Computed properties of Sc4Au4CuAg3 (I4mm)

This crystal was built from ScAuAg (P4/mmm) by replacing 25% of the Ag by Cu in an ordered pattern.

How was it computed?
Structure relaxed by r2SCAN in a DFT program. Relaxed separately: the hybrid HISS and PBEsol.

Computing times, on virtual CPUs of a shared AMD EPYC server
Method | k-points | One run
r2SCAN | 7×7×7 | 2.1 min on 1 CPU
PBEsol | 7×7×7 | 1.7 min on 1 CPU
r2SCAN+SOC | 7×7×7 | 96 s on 4 CPUs
HISS | 7×7×7 | 68 s on 16 CPUs
One run is the wall time to compute the 12-atom cell from scratch, at fixed geometry with those k-points, plus any analysis of its bands, orbitals and charges, which differs between methods.

HISS tends to make a metal's bands too wide and its moments too large, so a GGA is often nearer to measurement. HISS is a doubly range-separated hybrid on PBE, with exact exchange only at middle range. The density of states is a broadened average over interpolated bands, and can be 20% or more from the value at the Fermi level itself.

What does the calculation predict?
Property | r2SCAN | HISS | PBEsol
Formation energy (eV/atom) | −0.601 | n/a | −0.595
Volume per atom (Å³) | 17.97 | 18.07 | 17.50
Bulk modulus (GPa) | n/a | n/a | 123
Density of states within 0.4 eV of E_F (states/eV per atom) | 0.35 | 0.27 | 0.37
Shear modulus (GPa) | n/a | n/a | 46
Debye temperature from elasticity (K) | n/a | n/a | 266

It has no band gap in r2SCAN. It has none in HISS either.

What is known of its stability?
At 0 K, r2SCAN finds no imaginary vibration at the zone centre. Its r2SCAN energy of mixing from ScAuAg and ScAuCu in the P4/mmm structure is +8 meV/atom.

Where are the atoms?
The crystal is tetragonal (I4mm). Its primitive cell in fractional coordinates:
a, b, c = 4.967, 4.967, 9.419 Å; α, β, γ = 105.29°, 105.29°, 90°
Sc 0.0029 0.0029 0.0057
Sc 0.4997 0.4997 0.9993
Sc 0.2476 0.7476 0.4952
Sc 0.7476 0.2476 0.4952
Cu 0.1675 0.1675 0.335
Ag 0.6673 0.6673 0.3347
Ag 0.3293 0.3293 0.6587
Ag 0.8327 0.8327 0.6655
Au 0.085 0.585 0.1701
Au 0.585 0.085 0.1701
Au 0.4176 0.9176 0.8353
Au 0.9176 0.4176 0.8353